Relaxed structures: MoWSe4

In MoWSe4, every Se atom was replaced by S or Te. Each began in the structure of MoWSe4, and the atoms and the lattice relaxed within its symmetry.

MoWTe4 (P-3m1), relaxed in rev-vdW-DF2 (Quantum ESPRESSO):
{"group": "P-3m1", "cell": {"a": 3.549, "c": 28.211}, "sites": [["Mo", "2d", "1/3", "2/3", 0.6249], ["Te", "2d", "1/3", "2/3", 0.3107], ["Te", "2d", "1/3", "2/3", 0.4396], ["Te", "2d", "1/3", "2/3", 0.8102], ["Te", "2d", "1/3", "2/3", 0.9395], ["W", "2d", "1/3", "2/3", 0.1251]]}

MoWS4 (P-3m1), held on the lattice of MoWSe4, relaxed in rev-vdW-DF2 (Quantum ESPRESSO):
{"group": "P-3m1", "cell": {"a": 3.302, "c": 26.192}, "sites": [["Mo", "2d", "1/3", "2/3", 0.6244], ["S", "2d", "1/3", "2/3", 0.3171], ["S", "2d", "1/3", "2/3", 0.434], ["S", "2d", "1/3", "2/3", 0.8157], ["S", "2d", "1/3", "2/3", 0.9331], ["W", "2d", "1/3", "2/3", 0.1256]]}
